Crystal record: Al7P2As4Sb (R3m)

This crystal was derived from In7P2As4Sb (R3m; itself made from InAs by substitution) by replacing In by Al.

How was it computed?
r2SCAN: meta-GGA DFT (our DFT code), gave the structure
HSE06: hybrid DFT (our DFT code), relaxed for itself

Computing times, on virtual CPUs of a shared AMD EPYC server
Method | k-points | One run
r2SCAN (our DFT code) | 7×7×7 | 1.8 min on 2 CPUs
r2SCAN+D3(BJ) (our DFT code) | 7×7×7 | 91 s on 1 CPU
MGGAC (VASP) | 7×7×7 | not given
HSE06 (our DFT code) | 4×4×4 | 93 s on 4 CPUs
One run is the wall time to compute the 14-atom cell from scratch, at fixed geometry with those k-points, plus any analysis of its bands, orbitals and charges, which differs between methods. Semilocal runs correct the energies, forces and stresses of HSE06 (our DFT code) for a coarse k-mesh, and a single run's time leaves them out.

Spin-orbit coupling is left out of the properties listed below, though the crystal holds Sb. The formation energy's elemental references include orthorhombic P. For the thermal conductivity, force constants were fitted to randomly displaced supercells, with k-meshes of their own, for the phonons' Boltzmann equation with three-phonon, four-phonon and isotope scattering. The crystal is perfect, ordered and at its 0 K volume, and conduction and scattering by electrons are left out. With r2SCAN or PBEsol, half of about 90 measured crystals came within a fifth and nine in ten within a factor of 2, not counting the softest and most anharmonic, for which no value is given. A random alloy can conduct several times less than an ordered one, and tens of times less if its masses differ widely. A learned potential lacks long-range dipole forces, and is typically 10 to 25% from DFT. The HSE06 k-mesh is coarse, which can put its gap about 0.1 eV off.

What does the calculation predict?
Band gap (eV): r2SCAN gives 0.62, HSE06 gives 0.93
Formation energy (eV/atom): r2SCAN gives −0.579, HSE06 gives −0.576
Volume per atom (Å³): r2SCAN gives 23.05, HSE06 gives 23.06
Mean lattice thermal conductivity at 300 K (W/(m K)): r2SCAN gives 37.4

In r2SCAN the gap is indirect; the valence edge is mainly Sb p; the conduction edge is mainly Al p. PBEsol in our DFT code disagrees on the band gap, giving 0.23 eV. The machine-learned potential PET-OMAD-S disagrees on the mean lattice thermal conductivity at 300 K, giving 24.3 W/(m K). The hybrid B3LYP in our DFT code has no result, as its electronic state failed the program's own checks.

What is known of its stability?
At 0 K, r2SCAN finds no imaginary vibration at the zone centre.

Where are the atoms?
Trigonal, R3m (No. 160, hexagonal axes), with a = 4.022 Å, c = 69.103 Å
P 3a (0, 0, 0.7130), 3a (0, 0, 0.8592)
As 3a (0, 0, 0.0002), 3a (0, 0, 0.4259), 3a (0, 0, 0.5721), 3a (0, 0, 0.2862)
Al 3a (0, 0, 0.0358), 3a (0, 0, 0.7474), 3a (0, 0, 0.4613), 3a (0, 0, 0.1821), 3a (0, 0, 0.8936), 3a (0, 0, 0.6077), 3a (0, 0, 0.3218)
Sb 3a (0, 0, 0.1437)